Li2Al2SeS3 (P1)

This crystal was modelled from CuAlS2 (I-42d) by replacing Cu by Li, then replacing 25% of the S by Se in an ordered pattern, then rearranging the Al and Li atoms into a pattern of space group P1.

How was it computed?
VASP relaxed the cell in HSE06, with PBE PAW potentials (Li_sv, Al, S, Se), a 520 eV cutoff, Gaussian smearing of 0.02 eV, 25% exact exchange screened at 0.2 1/Å, and energies, forces and stresses corrected to twice the k-points along each axis by r2SCAN's change. A copy was also relaxed with r2SCAN (VASP).

Computing times, on virtual CPUs of a shared Intel Xeon server
Method | k-points | One run
HSE06 (VASP) | 3×3×3 | 8 min on 16 CPUs
r2SCAN (VASP) | 5×4×4 | 5.9 min on 8 CPUs
SOGGA11-X (VASP) | 3×3×2 | 3.6 min on 12 CPUs
One run is the wall time to compute the 16-atom cell from scratch, at fixed geometry with those k-points, plus any analysis of its bands, orbitals and charges, which differs between methods. Semilocal runs correct the energies, forces and stresses of HSE06 (VASP) for a coarse k-mesh, and a single run's time leaves them out.

The formation energy's elemental references include the S8 molecule. The HSE06 k-mesh is coarse, which can put its gap about 0.05 eV off.

What does the calculation predict?
Property | HSE06 | r2SCAN
Band gap (eV) | 3.13 | 2.62
Formation energy (eV/atom) | −1.284 | −1.356
Volume per atom (Å³) | 20.35 | 20.32

In HSE06 the gap is direct in this ordered cell; the valence edge is mainly S p and Se p; the conduction edge is mainly Al s and S s. SOGGA11-X typically makes a semiconductor's gap 1.6 eV too wide. The hybrid SOGGA11-X in the program VASP disagrees on the band gap, giving 5.08 eV.

What is known of its stability?
At 0 K, the machine-learned potential PET-OMAD-S finds no imaginary vibration in a supercell of 64 atoms. In HSE06 another ordering, of space group P1, lies 81 meV/atom lower.

Where are the atoms?
The crystal is triclinic (P1). Its primitive cell in POSCAR format:
Li2Al2SeS3
1.0
-2.735 2.7555 -5.4869
2.721 -2.7097 -5.4573
-5.4447 -5.4541 0.0204
Al Li Se S
4 4 2 6
Direct
0.4683 0.0059 0.7464
0.0248 0.5077 0.2525
0.4912 0.509 0.0077
0.4926 0.006 0.2575
0.0006 0.9919 0.5138
0.03 0.491 0.7385
0.0015 0.9965 0.9826
0.4864 0.4917 0.4971
0.6277 0.6263 0.7614
0.1201 0.1294 0.2476
0.616 0.1037 0.505
0.1399 0.6202 0.0089
0.1299 0.1248 0.7508
0.6407 0.6325 0.24
0.6084 0.1359 0.0053
0.1219 0.6276 0.4852